Relaxed structures: K4ZnCdPbSn

Superlattices of K4ZnCdPbSn and Rb4ZnCdPbSn were built with (001) interfaces. Each has n planes of K and then n of Rb, and n was varied. Indices refer to the conventional cell of the ordered crystal (Cm). Each stands free: its atoms and lattice relaxed, so the two kinds of layer share one in-plane lattice. The two pure crystals are given unstrained, in the same structure.

K4ZnCdPbSn (Cm), relaxed in HSE06 (VASP):
{"group": "Cm", "cell": {"a": 8.538, "b": 11.028, "c": 6.45, "beta": 91.13}, "sites": [["Cd", "2a", 0.3412, 0, 0.2519], ["K", "4b", 0.2009, 0.3265, 0.4996], ["K", "4b", 0.4892, 0.3282, 0], ["Pb", "2a", 0.1027, 0.5, 0.9867], ["Sn", "2a", 0.0848, 0, 0.5126], ["Zn", "2a", 0.3395, 0, 0.7497]]}

K4ZnCdPbSn (Cm), relaxed in r2SCAN (VASP):
{"group": "Cm", "cell": {"a": 8.464, "b": 10.94, "c": 6.395, "beta": 91.29}, "sites": [["Cd", "2a", 0.3416, 0, 0.2523], ["K", "4b", 0.1999, 0.3272, 0.4995], ["K", "4b", 0.4901, 0.3289, 0.0001], ["Pb", "2a", 0.1039, 0.5, 0.986], ["Sn", "2a", 0.0837, 0, 0.5127], ["Zn", "2a", 0.3392, 0, 0.7496]]}

Rb2K2ZnCdPbSn (Cm), 1 + 1 superlattice, relaxed in PBEsol (VASP):
{"group": "Cm", "cell": {"a": 8.435, "b": 11.096, "c": 6.476, "beta": 91.07}, "sites": [["Cd", "2a", 0.1561, 0.5, 0.7467], ["K", "4b", 0.3039, 0.1724, 0.5003], ["Pb", "2a", 0.3968, 0, 0.0148], ["Rb", "4b", 0.0087, 0.1711, 0.9996], ["Sn", "2a", 0.4131, 0.5, 0.4884], ["Zn", "2a", 0.1603, 0.5, 0.2503]]}

Rb2K2ZnCdPbSn (Cm), 1 + 1 superlattice, relaxed in r2SCAN (VASP):
{"group": "Cm", "cell": {"a": 8.521, "b": 11.207, "c": 6.568, "beta": 91.15}, "sites": [["Cd", "2a", 0.156, 0.5, 0.7475], ["K", "4b", 0.3032, 0.1712, 0.4996], ["Pb", "2a", 0.4004, 0, 0.0151], ["Rb", "4b", 0.0098, 0.1698, 0.9995], ["Sn", "2a", 0.4091, 0.5, 0.4885], ["Zn", "2a", 0.1599, 0.5, 0.2506]]}

Rb2K2ZnCdPbSn (Cm), 2 + 2 superlattice, relaxed in HSE06 (VASP):
{"group": "Cm", "cell": {"a": 8.599, "b": 11.293, "c": 13.224, "beta": 90.98}, "sites": [["Cd", "2a", 0.3409, 0, 0.1263], ["Cd", "2a", 0.3413, 0, 0.6258], ["K", "4b", 0.197, 0.3273, 0.7468], ["K", "4b", 0.4937, 0.3291, 0.5029], ["Pb", "2a", 0.0897, 0.5, 0.9875], ["Pb", "2a", 0.1047, 0.5, 0.4995], ["Rb", "4b", 0.2017, 0.3286, 0.2527], ["Rb", "4b", 0.4878, 0.3303, 0.9972], ["Sn", "2a", 0.083, 0, 0.75], ["Sn", "2a", 0.0972, 0, 0.2625], ["Zn", "2a", 0.3336, 0, 0.8681], ["Zn", "2a", 0.3461, 0, 0.3808]]}

Rb2K2ZnCdPbSn (Cm), 2 + 2 superlattice, relaxed in PBEsol (VASP):
{"group": "Cm", "cell": {"a": 8.423, "b": 11.094, "c": 12.945, "beta": 91.02}, "sites": [["Cd", "2a", 0.3412, 0, 0.6259], ["Cd", "2a", 0.3413, 0, 0.1269], ["K", "4b", 0.1952, 0.3263, 0.7472], ["K", "4b", 0.4953, 0.3283, 0.5027], ["Pb", "2a", 0.0938, 0.5, 0.9869], ["Pb", "2a", 0.1103, 0.5, 0.4997], ["Rb", "4b", 0.1991, 0.3284, 0.2521], ["Rb", "4b", 0.4908, 0.3304, 0.998], ["Sn", "2a", 0.0771, 0, 0.7496], ["Sn", "2a", 0.0927, 0, 0.263], ["Zn", "2a", 0.3336, 0, 0.8662], ["Zn", "2a", 0.3461, 0, 0.3815]]}

Rb2K2ZnCdPbSn (Cm), 2 + 2 superlattice, relaxed in r2SCAN (VASP):
{"group": "Cm", "cell": {"a": 8.509, "b": 11.207, "c": 13.139, "beta": 91.1}, "sites": [["Cd", "2a", 0.1585, 0.5, 0.3742], ["Cd", "2a", 0.1587, 0.5, 0.8735], ["K", "4b", 0.0058, 0.1707, 0.4974], ["K", "4b", 0.3042, 0.1724, 0.2528], ["Pb", "2a", 0.3927, 0, 0.4998], ["Pb", "2a", 0.4104, 0, 0.0137], ["Rb", "4b", 0.0104, 0.1683, 0.0022], ["Rb", "4b", 0.3005, 0.1699, 0.7478], ["Sn", "2a", 0.4022, 0.5, 0.7363], ["Sn", "2a", 0.4192, 0.5, 0.2507], ["Zn", "2a", 0.153, 0.5, 0.6175], ["Zn", "2a", 0.1666, 0.5, 0.134]]}
